Computed properties of AgCu2In4 (R-3m)

AgCu2In4 was derived from AgCu2Sn4 (R-3m) by replacing Sn by In.

Structure relaxed by r2SCAN in our DFT code. Relaxed separately: the hybrid HSE06 (our DFT code), PBEsol (our DFT code) and the machine-learned potential PET-OMat-S.

Computing times, on virtual CPUs of a shared AMD EPYC server
Method | k-points | One run
r2SCAN (our DFT code) | 11×11×11 | 2.3 min on 1 CPU
PBEsol (our DFT code) | 11×11×11 | 1.7 min on 1 CPU
mBEEF (VASP) | 11×11×11 | not given
r2SCAN+SOC (our DFT code) | 11×11×11 | 82 s on 4 CPUs
HISS (our DFT code) | 9×9×9 | 44 s on 16 CPUs
HSE06 (our DFT code) | 9×9×9 | 39 s on 16 CPUs
PET-OMat-S | n/a | under 1 s on 1 CPU
One run is the wall time to compute the 7-atom cell from scratch, at fixed geometry with those k-points, plus any analysis of its bands, orbitals and charges, which differs between methods.

HSE06 tends to make a metal's bands too wide and its moments too large, so a GGA is often nearer to measurement. The density of states is a broadened average over interpolated bands, and can be 20% or more from the value at the Fermi level itself.

The crystal is trigonal (R-3m). Its primitive cell in POSCAR format:
AgCu2In4
1.0
4.3235 0 0
-2.1618 -3.7443 0
0 2.4962 -8.9654
Cu Ag In
2 1 4
Direct
0.9022 0.8045 0.7067
0.0978 0.1955 0.2933
0 0 0
0.8001 0.6003 0.4004
0.1999 0.3997 0.5996
0.6109 0.2217 0.8326
0.3891 0.7783 0.1674

Property | r2SCAN | HSE06 | PBEsol | PET-OMat-S
Formation energy (eV/atom) | −0.026 | −0.011 | 0.006 | 0.009
Volume per atom (Å³) | 20.73 | 21.21 | 20.27 | 21.63
Bulk modulus (GPa) | 71 | n/a | 75 | 55
Density of states at E_F (states/eV per atom) | 0.35 | 0.33 | 0.36 | n/a
Shear modulus (GPa) | 27 | n/a | 26 | 18
Debye temperature from elasticity (K) | 222 | n/a | 219 | 183
Highest phonon at Γ (cm⁻¹) | n/a | n/a | 196 | 169

It has no band gap in r2SCAN. It has none in HISS or HSE06 either.

At 0 K, PBEsol finds no imaginary vibration at the zone centre.